Relaxed structures: Co7Ge4

Biaxial strain was applied to Co7Ge4 in the (0001) plane. Positive strain is tensile. The atoms and the rest of the lattice relaxed, so that the only stress is the imposed one.

Co7Ge4 (P-6m2), spin-polarized, relaxed in LDA (GPAW):
{"group": "P-6m2", "cell": {"a": 3.881, "c": 9.699}, "sites": [["Co", "1f", "2/3", "1/3", 0.5], ["Co", "2g", 0, 0, 0.1195], ["Co", "2g", 0, 0, 0.3723], ["Co", "2h", "1/3", "2/3", 0.2399], ["Ge", "1c", "1/3", "2/3", 0], ["Ge", "1d", "1/3", "2/3", 0.5], ["Ge", "2i", "2/3", "1/3", 0.2496]]}

Co7Ge4 (P-6m2), +0.5% biaxial strain in the (0001) plane, spin-polarized, relaxed in LDA (GPAW):
{"group": "P-6m2", "cell": {"a": 3.901, "c": 9.661}, "sites": [["Co", "1f", "2/3", "1/3", 0.5], ["Co", "2g", 0, 0, 0.1197], ["Co", "2g", 0, 0, 0.3726], ["Co", "2h", "1/3", "2/3", 0.2409], ["Ge", "1c", "1/3", "2/3", 0], ["Ge", "1d", "1/3", "2/3", 0.5], ["Ge", "2i", "2/3", "1/3", 0.2487]]}

Co7Ge4 (P-6m2), +1% biaxial strain in the (0001) plane, spin-polarized, relaxed in LDA (GPAW):
{"group": "P-6m2", "cell": {"a": 3.92, "c": 9.627}, "sites": [["Co", "1f", "2/3", "1/3", 0.5], ["Co", "2g", 0, 0, 0.1198], ["Co", "2g", 0, 0, 0.3729], ["Co", "2h", "1/3", "2/3", 0.2416], ["Ge", "1c", "1/3", "2/3", 0], ["Ge", "1d", "1/3", "2/3", 0.5], ["Ge", "2i", "2/3", "1/3", 0.2479]]}

Co7Ge4 (P-6m2), +1.5% biaxial strain in the (0001) plane, spin-polarized, relaxed in LDA (GPAW):
{"group": "P-6m2", "cell": {"a": 3.94, "c": 9.595}, "sites": [["Co", "1f", "2/3", "1/3", 0.5], ["Co", "2g", 0, 0, 0.12], ["Co", "2g", 0, 0, 0.3731], ["Co", "2h", "1/3", "2/3", 0.2422], ["Ge", "1c", "1/3", "2/3", 0], ["Ge", "1d", "1/3", "2/3", 0.5], ["Ge", "2i", "2/3", "1/3", 0.2473]]}

Co7Ge4 (P-6m2), +1.5% biaxial strain in the (0001) plane, other dimensions held, spin-polarized, relaxed in LDA (GPAW):
{"group": "P-6m2", "cell": {"a": 3.94, "c": 9.699}, "sites": [["Co", "1f", "2/3", "1/3", 0.5], ["Co", "2g", 0, 0, 0.1198], ["Co", "2g", 0, 0, 0.3728], ["Co", "2h", "1/3", "2/3", 0.2406], ["Ge", "1c", "1/3", "2/3", 0], ["Ge", "1d", "1/3", "2/3", 0.5], ["Ge", "2i", "2/3", "1/3", 0.2496]]}
